Relaxed structures: Co3PdMn2

Shear strain was applied to Co3PdMn2 between [0001] and [11-20]. The strain is the decrease of the right angle between them, in hundredths of a radian. Only the atoms relaxed in the strained cells.

Co3PdMn2 (P3m1), +2.25% shear strain between [0001] and [11-20], spin-polarized, relaxed in PBEsol (VASP):
6
Lattice="0.0141 1.2573 -2.1777 0.0141 1.2573 2.1777 12.2107 0.1374 0" pbc="T T T"
Co 3.922 1.294 -0.727
Mn 10.277 1.376 -0.726
Pd 6.108 0.07 0
Mn 12.2 2.641 -0.001
Co 1.991 1.282 0.726
Co 8.324 1.362 0.727

Co3PdMn2 (P3m1), +4.5% shear strain between [0001] and [11-20], spin-polarized, relaxed in PBEsol (VASP):
6
Lattice="0.0283 1.2573 -2.1777 0.0283 1.2573 2.1777 12.2107 0.2748 0" pbc="T T T"
Co 3.935 1.33 -0.728
Mn 10.291 1.493 -0.725
Pd 6.108 0.142 0.001
Mn 12.227 2.764 -0.006
Co 2.006 1.309 0.729
Co 8.34 1.467 0.73

Co3PdMn2 (P3m1), +6.75% shear strain between [0001] and [11-20], spin-polarized, relaxed in PBEsol (VASP):
6
Lattice="0.0424 1.2573 -2.1777 0.0424 1.2573 2.1777 12.2107 0.4121 0" pbc="T T T"
Co 3.947 1.373 -0.726
Mn 10.303 1.598 -0.731
Pd 6.11 0.219 0.006
Mn 12.251 2.873 -0.021
Co 2.024 1.354 0.742
Co 8.356 1.57 0.731
